Relaxed structures: Ca3Cu2O4Cl2

Films of Ca3Cu2O4Cl2 with (101) faces were cut to different thicknesses. Each has the bulk's composition, and bare surfaces. Indices refer to the conventional cell of the ordered crystal (I4/mmm). The in-plane lattice was held at the bulk's, and all atoms relaxed.

Ca3Cu2O4Cl2 (I4/mmm), relaxed in PBE:
{"group": "I4/mmm", "cell": {"a": 3.869, "c": 22.152}, "sites": [["Ca", "2a", 0, 0, 0], ["Ca", "4e", 0, 0, 0.1435], ["Cl", "4e", 0, 0, 0.3022], ["Cu", "4e", 0, 0, 0.4309], ["O", "8g", 0, 0.5, 0.073]]}

The (101) surface of Ca3Cu2O4Cl2 (I4/mmm), 3.8 Å film, relaxed in PBE:
11
Lattice="11.4089 -0.0003 0 -0.6559 3.8128 0 0 0 16.2841" pbc="T T F"
Cu 10.244 1.762 6.295
O 9.94 3.673 6.31
Cl 6.884 1.184 6.721
Ca 8.145 3.364 7.749
Ca 0.656 0.113 8.142
O 2.031 2.312 8.076
O 10.033 1.726 8.208
Ca 3.919 0.674 8.535
Cl 5.181 2.854 9.563
O 2.124 0.365 9.974
Cu 1.821 2.276 9.989

The (101) surface of Ca3Cu2O4Cl2 (I4/mmm), 7.6 Å film, relaxed in PBE:
22
Lattice="11.4089 -0.0003 0 -0.6559 3.8128 0 0 0 20.0951" pbc="T T F"
Cu 10.211 1.756 6.316
O 9.868 3.66 6.404
Cl 6.846 1.178 7.029
O 2.223 2.345 7.908
Ca 4.012 0.69 8.063
Ca 0.753 0.13 8.155
Ca 8.308 3.392 8.163
O 10.314 1.774 8.341
Cl 4.901 2.806 9.689
O 2.512 0.432 9.864
Cu 2.242 2.349 9.854
Cu 10.478 1.802 10.241
O 10.209 3.719 10.231
Cl 7.819 1.345 10.406
O 2.406 2.377 11.754
Ca 1.214 0.209 11.94
Ca 4.412 0.759 11.932
Ca 8.709 3.461 12.032
O 10.497 1.806 12.187
Cl 5.874 2.973 13.066
O 2.852 0.491 13.691
Cu 2.51 2.394 13.779

The (101) surface of Ca3Cu2O4Cl2 (I4/mmm), 11.4 Å film, relaxed in PBE:
33
Lattice="11.4089 -0.0003 0 -0.6559 3.8128 0 0 0 23.9061" pbc="T T F"
Cu 10.196 1.754 6.327
O 9.907 3.667 6.449
Cl 6.946 1.195 7.107
O 2.326 2.363 7.876
Ca 4.127 0.71 8.01
Ca 0.823 0.142 8.103
O 10.384 1.786 8.323
Ca 8.415 3.41 8.277
Cl 5.067 2.834 9.656
O 2.706 0.466 9.838
Cu 2.314 2.361 9.804
Cu 10.655 1.833 10.209
O 10.343 3.742 10.214
Cl 7.971 1.371 10.641
Ca 4.405 0.758 11.663
O 2.518 2.396 11.72
Ca 1.311 0.226 11.953
O 10.858 1.868 12.187
Ca 8.971 3.506 12.243
Cl 5.405 2.893 13.265
O 3.033 0.522 13.692
Cu 2.721 2.431 13.697
Cu 11.062 1.903 14.102
O 10.67 3.798 14.069
Cl 8.309 1.429 14.25
Ca 4.961 0.853 15.629
O 2.992 2.478 15.584
Ca 1.8 0.31 15.803
Ca 9.249 3.554 15.896
O 11.05 1.901 16.03
Cl 6.431 3.069 16.799
O 3.469 0.597 17.457
Cu 3.18 2.51 17.58
